Relaxed structures from a DFT study of interstitial Cu in Y2O3 (Ia-3)

They can include metastable forms and reference structures, such as a clean host or a free molecule. Learned potentials proposed many of the starting structures, and made any amorphous part.

A periodic cell (CuO96Y64, atomic moments summing to 0.8 μB), relaxed in r2SCAN:
161
Lattice="-10.6087 -10.6087 0 -10.6087 0 -10.6087 0 -10.6087 -10.6087" pbc="T T T"
O -12.127 -12 -20.208
O -14.877 -14.427 -19.835
O -17.289 -16.962 -19.715
Y -13.61 -15.917 -18.562
Y -12.92 -10.563 -18.587
Cu -10.127 -10.641 -18.53
Y -15.905 -13.255 -18.216
Y -10.641 -7.929 -18.239
O -17.285 -14.867 -17.402
O -14.518 -11.646 -17.404
O -16.896 -19.721 -17.28
O -14.863 -17.395 -17.29
O -11.599 -12.106 -17.276
O -9.116 -9.591 -17.28
O -19.725 -17.299 -16.952
O -14.407 -14.526 -16.954
O -12.125 -9.206 -16.904
Y -13.256 -18.22 -15.912
Y -15.902 -15.901 -15.91
Y -18.561 -13.601 -15.908
Y -13.249 -12.907 -15.922
Y -15.907 -10.606 -15.912
Y -7.929 -8.29 -15.89
Y -10.602 -5.308 -15.902
Y -10.651 -10.567 -15.798
O -14.404 -19.841 -14.863
O -17.39 -17.28 -14.864
O -12.094 -14.527 -14.876
O -9.123 -11.978 -14.855
O -14.427 -9.224 -14.86
O -11.649 -17.401 -14.541
O -16.951 -14.415 -14.535
O -14.861 -12.101 -14.539
O -9.549 -9.095 -14.499
O -11.65 -6.798 -14.523
O -14.528 -16.953 -14.422
O -19.831 -14.869 -14.411
O -9.229 -14.87 -14.424
O -11.994 -11.66 -14.391
O -6.671 -9.566 -14.411
Y -15.904 -18.562 -13.605
Y -10.601 -13.269 -13.595
Y -18.212 -15.912 -13.259
Y -12.917 -15.899 -13.269
Y -13.612 -10.602 -13.257
Y -2.998 -10.619 -13.251
Y -12.918 -5.306 -13.259
Y -8.29 -10.61 -13.245
Y -10.619 -18.556 -12.919
Y -15.905 -13.259 -12.924
Y -5.312 -13.268 -12.915
Y -10.607 -7.953 -12.9
O -12.003 -20.157 -12.116
O -9.234 -16.96 -12.092
O -14.534 -14.864 -12.101
O -17.283 -11.652 -12.101
O -6.688 -11.665 -12.096
O -11.984 -9.571 -12.101
O -9.223 -6.351 -12.103
O -11.649 -14.415 -11.982
O -20.177 -12.095 -11.967
O -9.563 -12.105 -11.979
O -14.861 -9.111 -11.984
O -4.302 -9.145 -12.007
O -6.34 -6.796 -11.985
O -11.652 -3.821 -11.986
O -12.112 -17.264 -11.677
O -17.398 -14.535 -11.66
O -14.41 -11.987 -11.659
O -3.824 -11.999 -11.652
O -12.103 -6.688 -11.65
O -6.804 -14.542 -11.649
O -9.114 -9.235 -11.639
Y -2.717 -8.246 -10.653
Y -7.967 -18.233 -10.591
Y -10.614 -15.918 -10.604
Y -5.313 -15.918 -10.607
Y -13.258 -13.606 -10.604
Y -18.546 -12.932 -10.617
Y -7.96 -12.925 -10.6
Y -15.888 -10.609 -10.622
Y -10.605 -10.615 -10.603
Y -5.313 -10.618 -10.602
Y -0.053 -10.578 -10.624
Y -13.252 -8.304 -10.605
Y -7.951 -7.617 -10.607
Y -10.607 -5.324 -10.618
Y -5.31 -5.295 -10.605
Y -13.274 -3.009 -10.618
O -9.117 -14.54 -9.558
O -12.1 -11.992 -9.559
O -17.365 -9.23 -9.57
O -6.813 -9.237 -9.56
O -14.415 -6.682 -9.567
O -3.842 -6.661 -9.56
O -9.118 -3.96 -9.582
O -1.194 -8.926 -9.293
O -9.563 -17.395 -9.219
O -14.862 -14.423 -9.226
O -16.892 -12.109 -9.235
O -6.353 -12.11 -9.222
O -11.647 -9.121 -9.226
O -9.567 -6.812 -9.231
O -11.989 -14.877 -9.112
O -9.232 -11.66 -9.106
O -14.521 -9.569 -9.113
O -3.964 -9.556 -9.126
O -6.689 -6.346 -9.118
O -12 -4.294 -9.13
O -9.116 -1.174 -9.091
Y -10.609 -13.27 -8.294
Y -5.318 -7.958 -8.301
Y -15.887 -7.945 -8.306
Y -10.636 -2.741 -8.317
Y -7.615 -10.612 -7.95
Y -8.299 -5.32 -7.957
Y -3.001 -5.31 -7.954
Y -8.297 -15.915 -7.948
Y -18.055 -10.614 -7.949
Y -12.908 -10.614 -7.949
Y -10.605 -7.963 -7.608
Y -5.276 -2.67 -7.597
O -14.518 -11.658 -6.787
O -9.231 -9.573 -6.788
O -11.983 -6.346 -6.801
O -1.387 -6.332 -6.784
O -6.686 -4.261 -6.798
O -9.56 -14.423 -6.674
O -11.642 -12.106 -6.674
O -6.35 -9.118 -6.677
O -4.272 -6.799 -6.681
O -9.57 -3.831 -6.693
O -6.79 -11.986 -6.341
O -12.097 -9.232 -6.341
O -9.112 -6.692 -6.344
O -3.805 -3.936 -6.335
O -6.754 -1.39 -6.332
Y -13.246 -12.926 -5.296
Y -10.608 -10.611 -5.292
Y -7.957 -8.309 -5.296
Y -2.663 -7.593 -5.29
Y -10.605 -5.311 -5.303
Y -5.316 -5.307 -5.301
Y -7.968 -2.989 -5.311
Y -5.276 -0.007 -5.28
O -6.803 -6.687 -4.254
O -1.484 -3.93 -4.252
O -9.11 -11.986 -4.248
O -9.566 -9.116 -3.917
O -6.363 -3.809 -3.929
O -4.25 -1.507 -3.919
O -11.981 -11.659 -3.799
O -6.682 -9.57 -3.803
O -3.939 -6.34 -3.801
Y -10.602 -13.262 -2.983
Y -5.31 -7.956 -2.989
Y -8.304 -10.606 -2.637
Y -7.619 -5.309 -2.647
O -3.936 -4.27 -1.496
O -6.359 -6.807 -1.369
O -9.134 -9.229 -1.034

A periodic cell (CuO96Y64, charge +1), relaxed in r2SCAN:
161
Lattice="-10.6087 -10.6087 0 -10.6087 0 -10.6087 0 -10.6087 -10.6087" pbc="T T T"
Y -15.914 -15.911 -21.208
O -12.102 -11.98 -20.178
O -14.869 -14.414 -19.836
O -17.293 -16.951 -19.727
Y -13.603 -15.909 -18.562
Y -12.921 -10.613 -18.574
Y -15.914 -13.257 -18.219
Y -10.611 -7.95 -18.228
O -17.296 -14.863 -17.405
O -14.538 -11.642 -17.404
O -9.239 -9.55 -17.413
O -16.964 -19.711 -17.295
O -14.871 -17.4 -17.293
O -11.654 -12.095 -17.292
O -19.723 -17.292 -16.958
O -14.423 -14.529 -16.956
O -12.098 -9.233 -16.97
Y -15.93 -21.192 -15.914
Y -13.262 -18.213 -15.914
Y -21.155 -15.946 -15.891
Y -15.914 -15.909 -15.913
Y -10.612 -15.91 -15.911
Y -18.564 -13.598 -15.911
Y -13.263 -12.912 -15.913
Y -10.607 -10.609 -15.915
Y -7.955 -8.3 -15.91
O -14.422 -19.832 -14.875
O -17.415 -17.285 -14.87
O -12.103 -14.529 -14.87
O -9.119 -11.978 -14.873
O -14.426 -9.212 -14.863
O -11.653 -17.402 -14.534
O -16.961 -14.413 -14.534
O -14.872 -12.091 -14.536
O -9.565 -9.115 -14.534
O -11.655 -6.811 -14.507
O -14.538 -16.951 -14.42
O -19.843 -14.859 -14.404
O -9.234 -14.858 -14.422
O -11.99 -11.64 -14.422
O -6.686 -9.557 -14.42
Y -15.912 -18.556 -13.609
Y -10.616 -13.255 -13.604
Y -18.218 -15.909 -13.255
Y -12.921 -15.908 -13.263
Y -13.607 -10.608 -13.258
Y -8.296 -10.614 -13.261
Y -3.006 -10.592 -13.256
Y -12.86 -5.334 -13.108
Y -10.611 -18.558 -12.92
Y -15.912 -13.255 -12.921
Y -5.29 -13.282 -12.944
Y -10.592 -7.976 -12.903
O -11.987 -20.173 -12.106
O -9.232 -16.951 -12.101
O -14.541 -14.864 -12.101
O -6.673 -11.672 -12.122
O -17.292 -11.646 -12.104
O -11.989 -9.569 -12.096
O -9.228 -6.347 -12.099
O -11.655 -14.414 -11.987
O -20.176 -12.093 -11.99
O -9.56 -12.104 -11.988
O -14.871 -9.093 -11.998
O -4.269 -9.12 -11.994
O -6.349 -6.795 -11.988
O -11.632 -3.813 -11.966
O -12.103 -17.29 -11.654
O -17.41 -14.526 -11.65
O -6.787 -14.538 -11.667
O -3.809 -12 -11.668
O -14.421 -11.976 -11.65
O -9.107 -9.239 -11.649
O -12.069 -6.707 -11.591
Y -10.608 -21.205 -10.606
Y -7.955 -18.216 -10.615
Y -10.612 -15.911 -10.616
Y -13.263 -13.598 -10.617
Y -18.564 -12.904 -10.61
Y -7.952 -12.925 -10.616
Y -15.919 -10.594 -10.621
Y -10.606 -10.619 -10.61
Y -5.305 -10.625 -10.62
Y -13.261 -8.316 -10.589
Y -2.655 -8.306 -10.623
Y -7.952 -7.615 -10.612
Y -10.579 -5.303 -10.578
Y -5.319 -5.299 -10.617
Y -13.263 -2.987 -10.59
O -9.116 -14.537 -9.565
O -12.101 -11.991 -9.563
O -17.405 -9.22 -9.57
O -6.8 -9.241 -9.577
O -14.417 -6.681 -9.568
O -3.82 -6.689 -9.59
O -9.112 -3.914 -9.565
O -9.566 -17.404 -9.23
O -14.876 -14.419 -9.231
O -16.954 -12.086 -9.235
O -6.349 -12.107 -9.236
O -11.643 -9.12 -9.225
O -1.047 -9.105 -9.232
O -9.561 -6.805 -9.226
O -11.993 -14.876 -9.122
O -9.229 -11.66 -9.117
O -14.538 -9.565 -9.118
O -3.926 -9.574 -9.129
O -6.686 -6.35 -9.11
O -11.982 -4.255 -9.11
O -9.232 -1.037 -9.119
Y -10.608 -13.266 -8.301
Y -5.312 -7.977 -8.322
Y -15.912 -7.947 -8.301
Y -10.611 -2.643 -8.296
Y -8.297 -15.907 -7.961
Y -18.231 -10.591 -7.964
Y -12.908 -10.59 -7.971
Y -7.611 -10.616 -7.964
Y -8.323 -5.303 -7.974
Y -3.006 -5.329 -8.022
Y -10.614 -7.952 -7.607
Y -5.319 -2.622 -7.632
O -14.538 -11.627 -6.805
O -9.23 -9.565 -6.805
O -11.984 -6.344 -6.8
O -1.398 -6.317 -6.765
O -6.718 -4.227 -6.848
O -9.573 -14.429 -6.671
O -11.642 -12.077 -6.692
O -6.352 -9.113 -6.685
O -4.277 -6.814 -6.705
O -9.575 -3.808 -6.683
O -3.834 -3.904 -6.384
O -6.802 -1.362 -6.357
O -6.8 -11.981 -6.343
O -12.102 -9.227 -6.345
O -9.103 -6.679 -6.346
Y -5.497 -5.368 -5.398
Y -13.256 -12.78 -5.319
Y -10.595 -10.592 -5.309
Y -5.308 -10.607 -5.305
Y -7.972 -8.318 -5.309
Y -2.642 -7.665 -5.323
Y -7.979 -2.971 -5.314
Cu -2.929 -4.887 -5.026
O -9.116 -11.98 -4.254
O -6.827 -6.7 -4.253
O -1.481 -3.907 -4.241
O -6.361 -3.832 -3.963
O -9.566 -9.115 -3.926
O -3.89 -6.243 -3.894
O -4.266 -1.468 -3.936
O -11.986 -11.635 -3.815
O -6.669 -9.544 -3.799
Y -10.598 -13.24 -2.985
Y -5.297 -7.938 -3.009
Y -8.293 -10.596 -2.648
Y -7.627 -5.296 -2.647
O -3.909 -4.281 -1.474
O -6.339 -6.791 -1.391
O -9.117 -9.224 -1.044

A periodic cell (CuO48Y32, charge +1), relaxed in r2SCAN:
81
Lattice="0 0 -10.6087 0 10.6087 0 10.6087 0 0" pbc="T T T"
Y 7.967 2.309 -10.596
Y 2.621 2.995 -10.596
Y 10.592 5.298 -10.594
Y 7.939 7.607 -10.581
Y 2.642 8.286 -10.587
Y 10.605 10.59 -10.606
O 3.778 1.391 -9.552
O 6.786 3.925 -9.552
O 1.483 6.673 -9.547
O 9.125 9.214 -9.546
O 9.572 1.469 -9.204
O 1.02 3.805 -9.207
O 6.327 6.777 -9.205
O 4.301 9.164 -9.175
O 6.682 1.063 -9.115
O 3.893 4.293 -9.116
O 9.216 6.335 -9.095
O 1.364 9.534 -9.105
Y 5.266 2.763 -8.315
Y 10.6 7.92 -8.284
Y 2.273 5.291 -7.933
Y 7.612 5.295 -7.931
Y 2.918 10.58 -7.939
Y 8.41 10.588 -7.935
Cu 5.679 0.108 -7.815
Y 10.605 2.652 -7.581
Y 5.265 7.857 -7.574
O 1.38 1.038 -6.76
O 9.214 4.236 -6.772
O 3.9 6.301 -6.762
O 4.358 1.372 -6.717
O 6.322 3.81 -6.667
O 1.019 6.768 -6.659
O 9.572 9.103 -6.657
O 6.673 9.506 -6.738
O 9.129 1.358 -6.32
O 1.49 3.898 -6.317
O 6.784 6.664 -6.319
O 3.782 9.189 -6.309
Y 2.648 2.282 -5.281
Y 7.931 2.962 -5.288
Y 5.294 5.285 -5.263
Y 10.593 5.272 -5.273
Y 2.623 7.581 -5.273
Y 7.968 8.265 -5.266
Y -0.001 10.594 -5.26
Y 5.245 10.526 -5.128
O 6.772 1.337 -4.225
O 3.8 3.9 -4.244
O 9.107 6.661 -4.237
O 1.483 9.213 -4.229
O 1.05 1.494 -3.913
O 9.537 3.783 -3.908
O 4.247 6.782 -3.898
O 6.365 9.069 -3.874
O 3.901 1.036 -3.766
O 6.672 4.237 -3.789
O 1.358 6.322 -3.784
O 9.231 9.545 -3.783
Y 5.299 2.654 -2.969
Y 10.6 7.928 -2.965
Y 2.98 5.287 -2.633
Y 8.289 5.286 -2.631
Y 2.276 10.594 -2.623
Y 7.625 10.591 -2.616
Y 10.599 2.647 -2.294
Y 5.296 7.924 -2.276
O 9.229 1.035 -1.468
O 1.357 4.253 -1.476
O 6.673 6.338 -1.471
O 3.906 9.55 -1.484
O 6.357 1.502 -1.359
O 4.246 3.801 -1.358
O 9.542 6.786 -1.354
O 1.044 9.088 -1.35
O 1.477 1.365 -1.028
O 9.105 3.911 -1.023
O 3.795 6.674 -1.021
O 6.773 9.232 -1.011
Y 5.25 0.023 -0.069
Y 5.293 5.304 0.001

A periodic cell (CuO96Y64, charge +1), relaxed in r2SCAN:
161
Lattice="-10.6087 -10.6087 0 -10.6087 0 -10.6087 0 -10.6087 -10.6087" pbc="T T T"
O -12.098 -11.99 -20.172
O -14.864 -14.414 -19.844
O -17.31 -16.907 -19.748
Y -13.596 -15.897 -18.566
Y -12.912 -10.608 -18.565
Y -15.91 -13.257 -18.225
Y -10.608 -7.949 -18.224
O -17.289 -14.871 -17.408
O -14.531 -11.65 -17.407
O -9.219 -9.552 -17.396
O -16.859 -19.823 -17.339
O -14.889 -17.39 -17.302
O -11.641 -12.098 -17.289
O -19.704 -17.299 -16.957
O -14.414 -14.53 -16.959
O -12.094 -9.227 -16.957
Y -13.279 -18.24 -15.921
Y -21.202 -15.922 -15.909
Y -15.909 -15.9 -15.908
Y -10.624 -15.924 -15.909
Y -18.559 -13.605 -15.915
Y -13.26 -12.912 -15.915
Y -15.909 -10.609 -15.914
Y -10.613 -10.605 -15.906
Y -7.946 -8.306 -15.915
Y -5.357 -10.687 -15.75
O -14.437 -19.872 -14.862
O -17.399 -17.302 -14.879
O -12.107 -14.536 -14.87
O -9.117 -11.987 -14.87
O -14.416 -9.228 -14.871
O -11.67 -17.423 -14.542
O -16.951 -14.42 -14.533
O -14.865 -12.101 -14.532
O -9.545 -9.099 -14.545
O -11.646 -6.797 -14.533
O -14.534 -16.966 -14.426
O -19.828 -14.875 -14.421
O -9.243 -14.877 -14.418
O -11.982 -11.646 -14.419
O -6.696 -9.558 -14.405
Y -15.902 -18.557 -13.596
Y -10.615 -13.266 -13.603
Y -18.212 -15.914 -13.262
Y -12.919 -15.916 -13.263
Y -13.596 -10.603 -13.271
Y -8.316 -10.614 -13.252
Y -12.909 -5.304 -13.262
Y -2.977 -10.617 -13.24
Y -10.615 -18.563 -12.922
Y -15.906 -13.268 -12.921
Y -5.305 -13.273 -12.901
Y -10.597 -7.949 -12.92
O -11.981 -20.178 -12.1
O -9.241 -16.953 -12.108
O -14.534 -14.867 -12.102
O -17.297 -11.655 -12.105
O -6.68 -11.646 -12.113
O -11.981 -9.556 -12.104
O -9.222 -6.345 -12.102
O -11.664 -14.412 -11.986
O -20.158 -12.113 -11.98
O -9.566 -12.101 -11.989
O -14.855 -9.091 -11.994
O -4.253 -9.117 -11.987
O -6.343 -6.799 -11.988
O -11.645 -3.812 -11.989
O -12.106 -17.292 -11.655
O -6.801 -14.533 -11.655
O -9.111 -9.229 -11.655
O -12.092 -6.679 -11.651
O -17.403 -14.53 -11.647
O -14.431 -11.968 -11.65
O -3.808 -11.989 -11.643
Y -15.953 -10.57 -10.704
Y -7.978 -18.206 -10.622
Y -10.621 -15.906 -10.616
Y -13.271 -13.599 -10.608
Y -18.56 -12.921 -10.609
Y -7.956 -12.915 -10.611
Y -10.594 -10.609 -10.625
Y -5.299 -10.606 -10.606
Y -13.237 -8.281 -10.627
Y -2.65 -8.302 -10.604
Y -7.952 -7.612 -10.606
Y -10.596 -5.3 -10.612
Y -5.302 -5.314 -10.612
Y -13.253 -2.996 -10.61
O -9.121 -14.528 -9.572
O -12.084 -11.988 -9.574
O -17.425 -9.204 -9.565
O -6.795 -9.23 -9.565
O -14.424 -6.669 -9.577
O -3.806 -6.684 -9.562
O -9.103 -3.924 -9.563
O -9.574 -17.394 -9.231
O -14.882 -14.43 -9.226
O -6.349 -12.102 -9.236
O -16.902 -12.037 -9.196
O -11.644 -9.122 -9.227
O -1.032 -9.118 -9.23
O -9.567 -6.801 -9.229
O -11.995 -14.864 -9.119
O -9.23 -11.648 -9.119
O -3.922 -9.565 -9.113
O -14.524 -9.53 -9.143
O -6.681 -6.347 -9.115
O -11.979 -4.264 -9.116
O -9.232 -1.061 -9.127
Y -10.598 -13.273 -8.312
Y -5.302 -7.958 -8.297
Y -15.942 -7.823 -8.341
Y -10.612 -2.662 -8.297
Y -8.313 -15.897 -7.958
Y -18.296 -10.621 -7.966
Y -12.793 -10.615 -7.959
Y -7.611 -10.608 -7.956
Y -8.309 -5.318 -7.956
Y -2.989 -5.313 -7.954
Cu -15.531 -10.461 -7.812
Y -10.599 -7.948 -7.603
Y -5.331 -2.739 -7.597
O -14.523 -11.695 -6.764
O -9.229 -9.569 -6.795
O -12.001 -6.359 -6.796
O -1.368 -6.346 -6.798
O -6.694 -4.291 -6.787
O -9.565 -14.419 -6.684
O -11.639 -12.1 -6.686
O -6.347 -9.115 -6.679
O -4.255 -6.8 -6.679
O -9.577 -3.826 -6.682
O -6.794 -11.988 -6.349
O -12.085 -9.238 -6.342
O -9.122 -6.689 -6.342
O -3.814 -3.93 -6.343
O -6.819 -1.401 -6.34
Y -13.231 -12.942 -5.288
Y -10.591 -10.61 -5.287
Y -7.953 -8.301 -5.302
Y -2.647 -7.612 -5.303
Y -5.3 -5.317 -5.29
Y -7.979 -3.015 -5.297
O -9.106 -11.989 -4.258
O -6.797 -6.681 -4.26
O -1.479 -3.933 -4.264
O -9.562 -9.117 -3.924
O -6.351 -3.808 -3.925
O -4.232 -1.535 -3.9
O -11.976 -11.662 -3.807
O -6.679 -9.568 -3.803
O -3.921 -6.345 -3.807
Y -10.592 -13.269 -2.993
Y -5.304 -7.948 -3.004
Y -8.307 -10.604 -2.656
Y -7.622 -5.304 -2.655
O -3.92 -4.261 -1.498
O -6.35 -6.794 -1.38
O -9.118 -9.23 -1.043
Y -5.301 -5.28 -0.023
Y -0.005 -0.004 -0.006

A periodic cell (CuO96Y64, charge +1), relaxed in r2SCAN:
161
Lattice="-10.6087 -10.6087 0 -10.6087 0 -10.6087 0 -10.6087 -10.6087" pbc="T T T"
Y -10.612 -10.618 -21.205
O -12.104 -11.99 -20.164
O -14.874 -14.414 -19.844
O -17.295 -16.954 -19.733
Y -13.612 -15.912 -18.565
Y -12.915 -10.61 -18.56
Y -15.916 -13.262 -18.225
Y -10.605 -7.952 -18.227
O -17.294 -14.863 -17.411
O -14.547 -11.641 -17.397
O -9.233 -9.56 -17.411
O -16.959 -19.719 -17.294
O -14.874 -17.404 -17.294
O -11.652 -12.103 -17.291
O -19.727 -17.285 -16.962
O -14.422 -14.528 -16.96
O -12.098 -9.225 -16.948
Y -15.919 -21.214 -15.918
Y -13.267 -18.223 -15.915
Y -15.914 -15.909 -15.917
Y -10.623 -15.907 -15.917
Y -18.572 -13.604 -15.917
Y -13.257 -12.917 -15.917
Y -15.929 -10.66 -15.88
Y -10.604 -10.607 -15.915
Y -7.958 -8.295 -15.915
O -14.42 -19.845 -14.87
O -17.407 -17.286 -14.874
O -12.103 -14.533 -14.874
O -9.117 -11.983 -14.873
O -14.443 -9.216 -14.883
O -11.65 -17.408 -14.536
O -16.959 -14.411 -14.541
O -14.872 -12.1 -14.534
O -9.566 -9.114 -14.535
O -11.635 -6.792 -14.528
O -14.535 -16.957 -14.424
O -19.844 -14.868 -14.425
O -9.222 -14.875 -14.426
O -11.989 -11.65 -14.421
O -6.684 -9.564 -14.422
Y -15.915 -18.563 -13.609
Y -10.608 -13.261 -13.611
Y -18.223 -15.909 -13.27
Y -12.918 -15.912 -13.268
Y -13.597 -10.613 -13.259
Y -8.301 -10.603 -13.264
Y -3 -10.61 -13.261
Y -12.895 -5.298 -13.236
Y -10.628 -18.565 -12.9
Y -15.919 -13.259 -12.918
Y -5.299 -13.243 -12.892
Y -10.599 -7.955 -12.91
O -11.993 -20.182 -12.097
O -9.223 -16.954 -12.12
O -14.535 -14.862 -12.116
O -17.294 -11.651 -12.1
O -6.684 -11.651 -12.101
O -11.987 -9.561 -12.108
O -9.226 -6.341 -12.097
O -11.648 -14.419 -11.996
O -20.177 -12.111 -11.978
O -9.567 -12.101 -11.992
O -14.859 -9.119 -11.982
O -4.264 -9.118 -11.99
O -6.346 -6.792 -11.993
O -11.641 -3.813 -11.973
O -12.101 -17.291 -11.654
O -17.407 -14.53 -11.66
O -6.813 -14.542 -11.665
O -14.417 -11.981 -11.66
O -9.114 -9.227 -11.651
O -3.809 -11.986 -11.649
O -12.088 -6.682 -11.639
Y -7.962 -18.221 -10.611
Y -15.914 -15.893 -10.634
Y -10.601 -15.907 -10.622
Y -5.306 -15.907 -10.605
Y -13.255 -13.6 -10.626
Y -18.567 -12.923 -10.601
Y -7.965 -12.917 -10.615
Y -15.914 -10.609 -10.607
Y -10.612 -10.608 -10.619
Y -5.303 -10.622 -10.623
Y -13.255 -8.296 -10.604
Y -2.635 -8.313 -10.625
Y -7.965 -7.6 -10.623
Y -10.595 -5.302 -10.588
Y -13.252 -2.996 -10.602
O -9.119 -14.531 -9.57
O -12.1 -11.987 -9.573
O -17.407 -9.226 -9.573
O -6.792 -9.227 -9.58
O -14.423 -6.678 -9.573
O -3.807 -6.683 -9.591
O -9.093 -3.937 -9.542
O -9.568 -17.404 -9.24
O -14.864 -14.415 -9.244
O -16.955 -12.096 -9.238
O -6.355 -12.1 -9.233
O -11.652 -9.114 -9.237
O -1.043 -9.118 -9.226
O -9.55 -6.799 -9.213
O -11.983 -14.871 -9.129
O -9.231 -11.646 -9.12
O -14.536 -9.562 -9.12
O -3.917 -9.577 -9.14
O -6.673 -6.34 -9.138
O -11.985 -4.261 -9.109
O -9.229 -1.048 -9.111
Y -5.287 -7.963 -8.441
Y -10.609 -13.26 -8.309
Y -15.915 -7.954 -8.304
Y -10.602 -2.658 -8.296
Y -8.301 -15.909 -7.961
Y -18.224 -10.599 -7.959
Y -12.922 -10.607 -7.968
Y -7.625 -10.621 -7.978
Y -2.974 -5.292 -7.992
Y -8.273 -5.318 -7.931
Y -10.633 -7.953 -7.623
Y -5.299 -2.624 -7.639
O -14.536 -11.64 -6.801
O -9.249 -9.583 -6.792
O -11.994 -6.349 -6.802
O -1.386 -6.344 -6.796
O -6.641 -4.247 -6.769
O -9.571 -14.414 -6.687
O -11.656 -12.105 -6.69
O -6.356 -9.114 -6.701
O -4.232 -6.786 -6.707
O -9.551 -3.821 -6.681
O -6.812 -11.974 -6.355
O -12.111 -9.236 -6.353
O -3.757 -3.89 -6.386
O -6.799 -1.374 -6.358
O -9.139 -6.702 -6.325
Cu -5.66 -7.597 -5.73
Y -10.606 -15.901 -5.311
Y -13.247 -12.894 -5.305
Y -10.643 -10.64 -5.307
Y -8.126 -8.365 -5.267
Y -2.595 -7.608 -5.28
Y -7.969 -2.979 -5.315
Y -5.197 -5.081 -5.224
O -6.729 -6.703 -4.351
O -9.122 -11.989 -4.259
O -1.502 -3.924 -4.257
O -9.634 -9.153 -3.899
O -6.361 -3.773 -3.903
O -4.268 -1.506 -3.929
O -11.991 -11.657 -3.808
O -6.714 -9.556 -3.801
O -3.909 -6.331 -3.795
Y -10.609 -13.267 -2.987
Y -5.286 -7.969 -2.94
Y -7.61 -5.299 -2.657
Y -8.316 -10.627 -2.627
O -3.925 -4.259 -1.494
O -6.357 -6.787 -1.397
O -9.126 -9.231 -1.036

A periodic cell (CuO48Y32, charge +3, atomic moments summing to 1.9 μB), relaxed in r2SCAN:
81
Lattice="0 0 -10.6087 0 10.6087 0 10.6087 0 0" pbc="T T T"
Y 0.012 0.013 -10.577
Y 7.995 2.277 -10.569
Y 2.62 2.957 -10.566
Y 0.005 5.231 -10.576
Y 8.163 7.583 -10.604
Cu 5.348 7.887 -10.499
O 1.471 6.643 -9.559
O 3.768 1.337 -9.495
O 6.847 3.89 -9.491
O 9.158 9.213 -9.55
O 6.316 6.827 -9.253
O 4.344 8.976 -9.295
O 9.571 1.47 -9.2
O 1.049 3.774 -9.199
O 6.659 1.021 -9.106
O 3.96 4.212 -9.1
O 9.217 6.325 -9.082
O 1.417 9.529 -9.089
Y 5.308 2.613 -8.224
Y 0.014 7.928 -8.246
Y 7.654 5.248 -7.882
Y 2.318 5.261 -7.935
Y 2.962 10.607 -7.88
Y 8.299 10.59 -7.935
Y 0.002 2.625 -7.579
Y 5.306 7.926 -7.446
O 1.382 1.01 -6.771
O 9.233 4.237 -6.762
O 3.926 6.309 -6.756
O 6.692 9.542 -6.762
O 1.047 6.753 -6.666
O 9.577 9.102 -6.666
O 4.253 1.472 -6.636
O 6.362 3.769 -6.634
O 9.112 1.358 -6.325
O 1.498 3.894 -6.323
O 6.796 6.648 -6.33
O 3.822 9.204 -6.337
Y 5.321 0.013 -5.296
Y 2.636 2.285 -5.27
Y 7.978 2.965 -5.262
Y 5.294 5.232 -5.293
Y 0.015 5.269 -5.274
Y 2.613 7.575 -5.296
Y 8.001 8.283 -5.298
Y 10.597 10.592 -5.277
O 1.491 9.202 -4.255
O 6.824 1.352 -4.215
O 3.79 3.896 -4.213
O 9.116 6.656 -4.245
O 1.041 1.468 -3.897
O 9.562 3.799 -3.885
O 4.217 6.727 -3.909
O 6.393 9.127 -3.915
O 3.938 0.999 -3.776
O 6.668 4.258 -3.759
O 1.393 6.311 -3.781
O 9.222 9.547 -3.784
Y 5.308 2.618 -3
Y 0.002 7.929 -3.007
Y 2.291 10.586 -2.655
Y 7.632 0.002 -2.639
Y 2.982 5.236 -2.644
Y 8.312 5.274 -2.646
Y 5.289 7.948 -2.522
Y 10.607 2.624 -2.283
O 9.228 1.009 -1.459
O 1.388 4.232 -1.46
O 3.932 9.477 -1.487
O 6.364 1.485 -1.367
O 4.247 3.755 -1.367
O 6.655 6.418 -1.432
O 9.616 6.743 -1.374
O 0.998 9.105 -1.375
O 1.507 1.349 -1.027
O 9.101 3.902 -1.023
O 3.977 6.725 -0.826
O 6.65 9.133 -0.842
Y 5.245 0.169 -0.02
Y 5.363 5.049 -0.008
Y 2.485 8.277 -0.006
